Relaxed structures: Pb2SeTe

In Pb2SeTe, one Se atom in 7 was replaced by P, As or Sb. All runs used one cell of 28 atoms, in which the atoms and the lattice relaxed.

Pb2SeTe (R3m), relaxed in r2SCAN (VASP):
{"group": "R3m", "cell": {"a": 4.387, "c": 24.077}, "sites": [["Pb", "3a", 0, 0, 0.0007], ["Pb", "3a", 0, 0, 0.162], ["Se", "3a", 0, 0, 0.3967], ["Te", "3a", 0, 0, 0.5698]]}

P substituting for Se in Pb2SeTe (R3m), 1 in 7, relaxed in r2SCAN (VASP):
{"group": "R3", "cell": {"a": 11.491, "c": 24.044}, "sites": [["P", "3a", 0, 0, 0.4559], ["Pb", "3a", 0, 0, 0.6965], ["Pb", "3a", 0, 0, 0.858], ["Pb", "9b", 0.0443, 0.8218, 0.5212], ["Pb", "9b", 0.045, 0.8128, 0.3647], ["Pb", "9b", 0.1421, 0.4265, 0.8573], ["Pb", "9b", 0.1448, 0.4313, 0.6953], ["Se", "9b", 0.0487, 0.8085, 0.127], ["Se", "9b", 0.145, 0.4256, 0.4601], ["Te", "3a", 0, 0, 0.2848], ["Te", "9b", 0.0471, 0.8084, 0.9531], ["Te", "9b", 0.1417, 0.4272, 0.2882]]}

P substituting for Se in Pb2SeTe (R3m), 1 in 7, relaxed in PBEsol (VASP):
{"group": "R3", "cell": {"a": 11.331, "c": 23.22}, "sites": [["P", "3a", 0, 0, 0.4527], ["Pb", "3a", 0, 0, 0.7007], ["Pb", "3a", 0, 0, 0.8606], ["Pb", "9b", 0.0437, 0.8133, 0.3698], ["Pb", "9b", 0.0453, 0.8221, 0.525], ["Pb", "9b", 0.1414, 0.4265, 0.86], ["Pb", "9b", 0.1449, 0.4324, 0.6992], ["Se", "9b", 0.0481, 0.8076, 0.1225], ["Se", "9b", 0.1444, 0.4249, 0.4551], ["Te", "3a", 0, 0, 0.2815], ["Te", "9b", 0.0456, 0.807, 0.9496], ["Te", "9b", 0.1414, 0.4263, 0.2855]]}

As substituting for Se in Pb2SeTe (R3m), 1 in 7, relaxed in r2SCAN (VASP):
{"group": "R3", "cell": {"a": 11.516, "c": 24.058}, "sites": [["As", "3a", 0, 0, 0.454], ["Pb", "3a", 0, 0, 0.6963], ["Pb", "3a", 0, 0, 0.8579], ["Pb", "9b", 0.0455, 0.8177, 0.522], ["Pb", "9b", 0.0461, 0.8121, 0.3643], ["Pb", "9b", 0.1416, 0.4277, 0.8573], ["Pb", "9b", 0.1451, 0.4311, 0.6952], ["Se", "9b", 0.0467, 0.8077, 0.1271], ["Se", "9b", 0.1451, 0.4263, 0.4604], ["Te", "3a", 0, 0, 0.2851], ["Te", "9b", 0.0473, 0.809, 0.9531], ["Te", "9b", 0.1413, 0.4281, 0.2881]]}

As substituting for Se in Pb2SeTe (R3m), 1 in 7, relaxed in PBEsol (VASP):
{"group": "R3", "cell": {"a": 11.358, "c": 23.226}, "sites": [["As", "3a", 0, 0, 0.977], ["Pb", "3a", 0, 0, 0.5686], ["Pb", "3a", 0, 0, 0.7282], ["Pb", "9b", 0.046, 0.2347, 0.3957], ["Pb", "9b", 0.0468, 0.2388, 0.235], ["Pb", "9b", 0.1442, 0.7122, 0.7264], ["Pb", "9b", 0.1505, 0.7126, 0.5694], ["Se", "9b", 0.0516, 0.241, 0.6399], ["Se", "9b", 0.1409, 0.7131, 0.9728], ["Te", "3a", 0, 0, 0.1462], ["Te", "9b", 0.0466, 0.2391, 0.8101], ["Te", "9b", 0.1415, 0.7124, 0.1456]]}

Sb substituting for Se in Pb2SeTe (R3m), 1 in 7, spin-polarized, relaxed in r2SCAN (VASP):
{"group": "R3", "cell": {"a": 11.587, "c": 24.113}, "sites": [["Pb", "3a", 0, 0, 0.5712], ["Pb", "3a", 0, 0, 0.7333], ["Pb", "9b", 0.0442, 0.2368, 0.2383], ["Pb", "9b", 0.0495, 0.2375, 0.3997], ["Pb", "9b", 0.1403, 0.7164, 0.5707], ["Pb", "9b", 0.1448, 0.7156, 0.7324], ["Sb", "3a", 0, 0, 0.9748], ["Se", "9b", 0.0496, 0.2375, 0.635], ["Se", "9b", 0.1405, 0.7102, 0.9681], ["Te", "3a", 0, 0, 0.1437], ["Te", "9b", 0.0438, 0.2365, 0.8081], ["Te", "9b", 0.1449, 0.7161, 0.1414]]}

Sb substituting for Se in Pb2SeTe (R3m), 1 in 7, spin-polarized, relaxed in PBEsol (VASP):
{"group": "R3", "cell": {"a": 11.423, "c": 23.284}, "sites": [["Pb", "3a", 0, 0, 0.271], ["Pb", "3a", 0, 0, 0.4309], ["Pb", "9b", 0.0491, 0.8084, 0.9384], ["Pb", "9b", 0.0497, 0.8065, 0.0994], ["Pb", "9b", 0.142, 0.43, 0.4314], ["Pb", "9b", 0.1444, 0.4287, 0.2718], ["Sb", "3a", 0, 0, 0.0239], ["Se", "9b", 0.0457, 0.8086, 0.6936], ["Se", "9b", 0.1443, 0.4294, 0.0262], ["Te", "3a", 0, 0, 0.8541], ["Te", "9b", 0.0502, 0.813, 0.5226], ["Te", "9b", 0.1415, 0.4301, 0.855]]}
